Relaxed structures from a DFT study of Na on Sr's site in SrTiO3 (Pm-3m)

They can include metastable forms and reference structures, such as a clean host or a free molecule. Learned potentials proposed many of the starting structures, and made any amorphous part.

A periodic cell (36 O, 12 Sr and 12 Ti atoms), relaxed in DD-RSH-CAM:
60
Lattice="3.9067 7.8133 3.9067 3.9067 3.9067 -7.8133 -3.9067 7.8133 -3.9067" pbc="T T T"
Sr 0 11.719 -11.717
O 1.923 11.717 -9.769
O 1.961 7.81 -9.74
O 1.962 15.623 -9.741
O 1.954 9.778 -7.8
Sr 0 11.718 -7.815
O 1.933 13.658 -7.8
Ti 1.955 5.858 -5.863
O 3.897 5.878 -5.862
O 1.924 7.813 -5.864
Ti -1.948 9.763 -5.862
O -0.013 9.784 -5.861
Ti 1.958 9.764 -5.867
O 5.83 11.717 -5.862
Ti 1.962 13.669 -5.866
O 3.895 13.69 -5.86
O 1.923 15.624 -5.864
O 1.964 3.906 -5.839
O -1.943 7.812 -5.838
O 3.894 9.745 -5.841
O 1.963 11.719 -5.835
O -0.015 13.652 -5.841
O 3.898 17.556 -5.842
O 1.954 5.872 -3.896
Sr 0.003 7.812 -3.906
Sr 3.909 7.813 -3.909
O -1.951 9.779 -3.898
O 1.933 9.75 -3.892
O 5.862 9.779 -3.898
Sr 0.004 11.72 -3.911
Sr 3.908 11.719 -3.906
O 1.953 13.686 -3.894
O 5.843 13.658 -3.898
Sr 3.905 15.624 -3.906
O 1.921 3.905 -1.958
Ti -1.948 5.866 -1.961
O -0.012 5.876 -1.954
Ti 1.962 5.856 -1.957
Ti -1.951 9.772 -1.96
Ti 1.956 9.765 -1.96
O 3.896 9.784 -1.955
Ti 5.863 9.762 -1.954
O 1.924 11.719 -1.956
O -0.01 13.691 -1.955
Ti 1.955 13.673 -1.959
O 1.962 7.811 -1.928
O -0.013 9.746 -1.934
O 3.898 13.652 -1.935
Sr 0.004 3.907 -0.003
O 1.932 5.843 0.012
Sr 0.007 7.814 -0.009
Sr 3.907 7.812 -0.004
O 1.954 9.779 0.013
O 5.843 9.753 0.008
Sr 0.003 11.721 -0.003
Sr 3.906 11.718 0
O 1.937 13.658 0.009
Ti 1.957 5.866 1.949
Ti 1.96 9.771 1.947
O 3.897 9.743 1.971

A periodic cell (1 Na, 36 O, 11 Sr and 12 Ti atoms, charge +1), relaxed in r2SCAN:
60
Lattice="3.9067 7.8133 3.9067 3.9067 3.9067 -7.8133 -3.9067 7.8133 -3.9067" pbc="T T T"
O 0.796 12.341 -9.994
O 2.001 9.971 -7.88
O 1.972 13.564 -7.844
Sr 3.941 15.645 -7.764
Sr -0.036 11.705 -7.724
O 2.025 7.773 -5.97
Ti 1.854 5.822 -5.857
O 3.974 5.816 -5.94
O 0.047 9.787 -5.938
Ti 1.972 9.791 -5.85
Ti 1.997 13.695 -5.851
O 3.938 13.771 -5.899
O 1.883 15.607 -5.93
O 1.983 3.9 -5.782
O -1.848 7.813 -5.847
Ti -1.957 9.742 -5.805
O 3.937 9.697 -5.848
Ti 5.86 9.783 -5.821
O 2.067 11.709 -5.78
O 0.02 13.569 -5.842
Ti 5.902 13.581 -5.802
O 3.941 17.426 -5.801
Sr 0.073 7.814 -3.972
O -1.987 5.898 -3.864
O 2.002 5.939 -3.928
Sr 3.919 7.833 -3.858
O 1.935 9.7 -3.916
O 5.894 9.798 -3.914
O -1.773 9.915 -3.922
Sr 3.9 11.708 -3.88
Sr 0.068 11.77 -3.943
O 5.784 13.61 -3.913
O 2.007 13.71 -3.9
Sr 3.881 15.608 -3.878
O 1.928 17.525 -3.919
O 1.842 3.924 -2.043
O -0.037 6.107 -2.005
O 3.919 9.842 -1.993
O 1.838 11.708 -1.963
O 0.003 13.742 -2.013
O -1.776 3.905 -1.881
Ti -1.915 5.687 -1.936
Ti 1.982 5.877 -1.937
O 2.121 7.809 -1.887
O 0.004 9.489 -1.923
Ti 2.04 9.759 -1.913
Ti 5.949 9.803 -1.935
Ti -1.784 9.878 -1.937
O -1.843 11.718 -1.873
O 3.901 13.603 -1.903
Ti 1.888 13.703 -1.907
Sr 0.072 3.867 0.015
O 1.926 5.782 -0.009
Sr 3.962 7.815 0.003
O 2.001 9.816 0.011
Sr 3.948 11.674 -0.001
Sr 0.071 7.793 0.063
O 1.889 7.803 1.884
O 3.929 9.683 2.004
Na 3.788 7.679 3.708
